Relaxed structures: MgZnGa4O8

One point defect at a time was put into MgZnGa4O8: O vacancy (next to 3 Ga and 1 Mg); Ga vacancy; Zn-on-Ga antisite. The perfect cell has 28 atoms. Its lattice was held, and the atoms relaxed.

A neutral O vacancy (next to 3 Ga and 1 Mg) in MgZnGa4O8 (F-43m), 28-atom cell, relaxed in PBE (VASP):
27
Lattice="0 -5.9824 0 0 0 5.9824 -8.4605 0 0" pbc="T T T"
O -5.193 -4.637 0
Ga -3.171 -4.493 0
O -1.16 -4.392 0
Zn -6.329 -2.99 0
Ga -3.125 -1.513 0
O -5.166 -1.362 0
Mg -0.017 -0.04 0
O -3.091 -3.008 1.363
O -3.261 -0.005 1.361
Ga -1.065 -2.955 1.452
Ga -5.294 -0.009 1.5
O -7.494 -2.982 1.627
O -7.323 -0.008 1.621
Zn -2.097 -5.942 2.991
O -5.395 -4.628 2.991
Ga -7.415 -4.493 2.991
O -0.959 -4.299 2.991
Mg -4.244 -2.997 2.991
O -0.956 -1.603 2.991
Ga -7.398 -1.489 2.991
O -5.385 -1.365 2.991
O -7.494 -2.982 4.355
O -7.323 -0.008 4.361
Ga -1.065 -2.955 4.531
Ga -5.294 -0.009 4.482
O -3.091 -3.008 4.619
O -3.261 -0.005 4.621

A neutral Ga vacancy in MgZnGa4O8 (F-43m), 28-atom cell, spin-polarized, relaxed in PBE (VASP):
27
Lattice="0 -5.9824 0 0 0 5.9824 -8.4605 0 0" pbc="T T T"
Mg -8.45 -5.981 0
O -5.351 -4.692 0
O -0.986 -4.276 0
Zn -6.337 -2.997 0
O -1.131 -1.607 0
Ga -3.158 -1.516 0
O -5.213 -1.373 0
Ga -5.278 -5.981 1.501
Ga -1.091 -2.992 1.472
O -3.047 -2.801 1.467
O -3.302 -0.199 1.47
O -7.318 -5.974 1.635
O -7.489 -3 1.639
O -5.364 -4.628 2.991
Ga -7.394 -4.495 2.991
O -0.977 -4.344 2.991
Mg -4.276 -2.973 2.991
O -0.913 -1.624 2.991
Ga -7.402 -1.485 2.991
O -5.436 -1.372 2.991
Zn -2.071 -0.002 2.991
O -7.318 -5.974 4.347
O -7.489 -3 4.344
Ga -5.278 -5.981 4.482
Ga -1.091 -2.992 4.51
O -3.047 -2.801 4.515
O -3.302 -0.199 4.513

A neutral Zn-on-Ga antisite in MgZnGa4O8 (F-43m), 28-atom cell, spin-polarized, relaxed in PBE (VASP):
28
Lattice="0 -5.9824 0 0 0 5.9824 -8.4605 0 0" pbc="T T T"
Mg -8.454 -5.981 0
O -5.242 -4.646 0
Zn -3.168 -4.481 0
O -1.097 -4.329 0
Zn -6.349 -2.99 0
O -1.141 -1.616 0
Ga -3.164 -1.508 0
O -5.199 -1.364 0
O -3.063 -2.94 1.393
O -3.285 -0.048 1.387
Ga -1.066 -2.986 1.485
Ga -5.296 -0.007 1.505
O -7.496 -2.993 1.636
O -7.313 0 1.63
O -5.38 -4.622 2.991
Ga -7.398 -4.496 2.991
O -0.96 -4.349 2.991
Mg -4.238 -2.988 2.991
O -0.945 -1.628 2.991
Ga -7.399 -1.488 2.991
O -5.397 -1.371 2.991
Zn -2.108 -0.001 2.991
O -7.496 -2.993 4.346
O -7.313 0 4.352
Ga -1.066 -2.986 4.498
Ga -5.296 -0.007 4.478
O -3.063 -2.94 4.59
O -3.285 -0.048 4.596
